Relaxed structures: Si6C5Ge

One point defect at a time was put into Si6C5Ge: Ge-on-C antisite (site 1 of 5); Ge-on-C antisite (site 2 of 5). The perfect cell has 24 atoms. Its lattice was held, and the atoms relaxed.

Si6C5Ge (P1), relaxed in PBE (GPAW):
24
Lattice="-0.0088 -3.1706 5.3195 0.0088 -3.1706 -5.3195 8.5359 1.5853 -0.0141" pbc="T T T"
C 2.023 -3.17 -3.344
C 4.75 -1.585 -3.312
Si 3.836 -3.171 -2.627
Si 6.595 -1.585 -2.617
Ge 0.864 -4.756 -0.731
C 3.936 -3.171 -0.67
Ge 0.864 -1.585 -0.731
C 3.936 0 -0.67
C 6.508 -1.586 -0.648
Si 4.753 -4.756 0.022
Si 4.753 -1.585 0.022
Si 2.249 -3.17 0.119
Si 7.279 -3.171 0.092
Si 2.249 0 0.119
Si 7.279 0 0.092
C 2.014 -3.17 1.976
C 7.488 -3.171 2.004
C 4.742 -1.585 2.008
C 7.488 0 2.004
Si 0.95 -4.756 2.319
Si 0.95 -1.585 2.319
Si 3.827 -3.171 2.692
Si 6.586 -1.585 2.702
C 6.499 -1.586 4.671

A neutral Ge-on-C antisite (site 1 of 5) in Si6C5Ge (P1), 24-atom cell, relaxed in PBE (GPAW):
24
Lattice="-0.0088 -3.1706 5.3195 0.0088 -3.1706 -5.3195 8.5359 1.5853 -0.0141" pbc="T T T"
C 4.803 -1.583 -3.309
Ge 1.924 -3.174 -3.25
Si 6.6 -1.572 -2.611
Si 4.058 -3.164 -2.501
C 4.08 0.001 -0.772
Ge 0.874 -4.773 -0.732
Ge 0.872 -1.566 -0.707
C 6.56 -1.584 -0.662
C 4.034 -3.17 -0.574
Si 2.386 0.005 -0.117
Si 4.815 -1.565 0.047
Si 4.813 -4.775 0.056
Si 2.285 -3.175 0.089
Si 7.288 -3.17 0.092
Si 7.278 0.005 0.098
C 2.022 -3.184 1.936
C 7.369 -3.13 1.99
C 4.744 -1.586 2.006
C 7.338 -0.036 1.995
Si 0.685 -1.851 2.348
Si 0.696 -4.501 2.37
Si 3.85 -3.176 2.64
Si 6.509 -1.597 2.713
C 6.534 -1.581 4.667

A neutral Ge-on-C antisite (site 2 of 5) in Si6C5Ge (P1), 24-atom cell, relaxed in PBE (GPAW):
24
Lattice="-0.0088 -3.1706 5.3195 0.0088 -3.1706 -5.3195 8.5359 1.5853 -0.0141" pbc="T T T"
C 1.985 -3.171 -3.51
C 4.811 -1.593 -3.321
Si 0.941 -1.629 -3.008
Si 3.807 -3.172 -2.909
Si 6.627 -1.591 -2.602
Ge 0.848 -1.563 -0.758
Ge 0.818 -4.801 -0.725
Ge 3.724 -3.163 -0.7
C 6.617 -1.567 -0.656
C 4.016 -0.01 -0.683
Si 2.289 -0.014 -0.029
Si 4.858 -4.88 0.083
Si 7.262 -3.198 0.097
Si 4.905 -1.466 0.077
Si 7.323 0.036 0.093
Si 1.845 -3.175 0.416
C 7.484 -3.17 2.001
C 4.806 -1.578 1.991
C 7.512 0.006 2.003
C 1.985 -3.162 2.228
Si 0.947 -1.531 2.344
Si 3.88 -3.17 2.687
Si 6.611 -1.574 2.712
C 6.526 -1.596 4.66
